Computed properties of NbAlCo4 (F-43m)

NbAlCo4 was modelled from TiCo2 (Fd-3m) by replacing Ti by Al, then making a 1 + 1 superlattice of Al and Nb (001) planes.

Method
The geometry is from PBEsol (VASP, 450 eV cutoff) under symmetry constraints. Single-point runs followed with the hybrid HSE06 (VASP) and MS1 (VASP). Values from the machine-learned potential PET-OMat-S follow a separate relaxation.

Computing times, on virtual CPUs of a shared AMD EPYC server
Method | k-points | One run
PBEsol (VASP) | 10×10×10 | not given
MS1 (VASP) | 10×10×10 | not given
r2SCAN (GPAW) | 10×10×10 | 5.9 min on 2 CPUs
HSE06 (VASP) | 10×10×10 | not given
RPA@PBEsol (VASP) | n/a | not given
PET-OMat-S | n/a | under 1 s on 1 CPU
PBEsol+DMFT (w2dynamics) | 8×8×8 | not given
One run is the wall time to compute the 6-atom cell from scratch, at fixed geometry with those k-points, plus any analysis of its bands, orbitals and charges, which differs between methods. HSE06 (VASP) takes its exact exchange from every second k-point along each axis. The RPA's time for a cell covers about twenty starts of its program, on the primitive cell and several k-meshes, which count as one run. DMFT's k-points and times are for primitive cells, which can have fewer atoms, and one run covers its bands and all the iterations of its loop.

The properties listed below are for a state with no moment on Co. HSE06 tends to make a metal's bands too wide and its moments too large, so a GGA is often nearer to measurement. MS1 is a meta-GGA “made simple”, with one fitted parameter. The density of states is a broadened average over interpolated bands, and can be 20% or more from the value at the Fermi level itself.

Structure
The crystal is cubic (F-43m). Its primitive cell in JSON:
{"lattice_angstrom": [[4.6347, 0.0, 0.0], [0.0, 4.6347, 0.0], [-2.3174, -2.3174, 3.2772]], "species": ["Nb", "Al", "Co", "Co", "Co", "Co"], "fractional": [[0.0, 0.0, 0.0], [0.75, 0.25, 0.5], [0.3761, 0.6239, 0.7522], [0.3761, 0.6239, 0.2478], [0.8717, 0.6239, 0.2478], [0.3761, 0.1283, 0.7522]]}

Properties
Property | Method and value
Formation energy (eV/atom) | PBEsol gives −0.277, PET-OMat-S gives −0.239
Volume per atom (Å³) | PBEsol gives 11.73, PET-OMat-S gives 12.19
Bulk modulus (GPa) | PET-OMat-S gives 205
Density of states within 0.4 eV of E_F (states/eV per atom) | PBEsol gives 1.24, HSE06 gives 0.58, MS1 gives 1.12

It has no band gap in PBEsol, and the states at the Fermi level are mainly Co d. It has none in HSE06 either. Dynamical mean-field theory (PBEsol+DMFT in w2dynamics; U = 7.3 eV and J = 0.88 eV on Co d; U = 3 eV and J = 0.48 eV on Nb d) describes the paramagnet at 600 K. Such results depend on U and J. The paramagnet is a Fermi liquid. It has a mass enhancement of 1.4 and no large unscreened d moment.

Stability
At 0 K, PET-OMat-S finds it unstable, with imaginary vibration at the zone centre (down to 35i cm⁻¹). The RPA's numerical error is about 5 meV per atom in a crystal with a clear gap and 15 in one without (40 in a magnetic metal), or at times three times that, so it doesn't resolve smaller differences. Its formation energies count from magnetic elements whose own energies can be 0.1 to 0.2 eV per atom off. In RPA@PBEsol (VASP), at the PBEsol geometry and so with some strain energy, this crystal's formation energy from the elements is −0.137 eV/atom.